Magnetic moments of Sr4Mn6MoO16 (I-43m)

The starting structure is that of Sr4Al6WO16 (I-43m), with Al replaced by Mn, and W replaced by Mo.

Method
VASP relaxed the atoms and the lattice in PBE+U, with PBE PAW potentials (O, Mn_pv, Sr_sv, Mo_pv), a 520 eV cutoff, Gaussian smearing of 0.05 eV, U = 3.9 eV on Mn d, U = 4.38 eV on Mo d and 3×3×3 k-points along the computed cell's own vectors. r2SCAN was run once at that geometry, with no U, from the same starting spins. The spins are collinear and spin–orbit coupling is left out, so no moment has an orbital part. An atom's moment is the part within a sphere round it, so the atoms' moments needn't add up to the cell's. In a test, such moments on V to Ni lay typically 0.2 to 0.4 μB from measured ordered moments. In a test, a search of spin orders like the one below ended with antiparallel spins for three in four known antiferromagnets, and with parallel ones for seven in eight ferromagnets.

Computing times, on virtual CPUs of a shared server
Method | k-points | Work | Runs | Total CPU time
PBE+U (VASP) | 3×3×3 | 1 cell of 27 atoms, relaxed | 5 | 2.3 h
r2SCAN (VASP) | 3×3×3 | 1 cell of 27 atoms, fixed geometry | 1 | 24 min
A total includes any relaxation, mostly from another method's geometry, and further runs for band edges, spin states, other properties or references, whose cells and meshes can differ.

In a metal, r2SCAN tends to overstate moments. The PBE+U formation energy is against the pure elements, each relaxed by the same method but with no U on Mn or Mo. It includes the fitted corrections of Wang et al. (2021) that the Materials Project uses: −0.687 eV for each O, −1.668 eV for each Mn and −3.202 eV for each Mo. In a test on known compounds, such values lay typically 0.05 eV per atom from measured enthalpies, and over 0.18 in one case of ten. It doesn't show whether the crystal is stable against other compounds.

Structure
The crystal is cubic, I-43m (No. 217), with a = 9.866 Å. These and the sites are of the conventional cell, and the computed one has 27 atoms.

Element | Site | Position | Spin moment in PBE+U (μB) | Spin moment in r2SCAN (μB)
O | 24g | 0.0067, 0.3189, 0.3189 | −0.01 | 0.06
O | 8c | 0.1032, 0.1032, 0.8968 | 0.00 | 0.00
Mn | 12d | 0, 1/4, 1/2 | 3.85 | 3.67
Sr | 8c | 0.2568, 0.2568, 0.2568 | 0.00 | 0.00
Mo | 2a | 0, 0, 0 | 0.00 | 0.00

Results
Net spin moment of the 27-atom cell: PBE+U gives 24.00 μB, r2SCAN gives 23.98 μB
Formation energy: PBE+U gives −2.344 eV/atom
Volume: PBE+U gives 17.79 Å³ per atom

In PBE+U the state given has parallel spins, and no gap or one of under 0.1 eV. Its spins started with sizes of 5 μB on Mn and 1 μB on Mo. The crystal was first relaxed from a start with parallel spins, and two other patterns of signs were then tried at that geometry. The first state is the one given. The nearest other had antiparallel spins that don't cancel, with a net moment of 16.00 μB for this cell, and lay 6 meV per atom of Mn above it. So small a difference leaves the true order open. The relaxation kept the symmetry of the atoms and their starting spins. Any distortions of under 0.02 Å were then averaged out.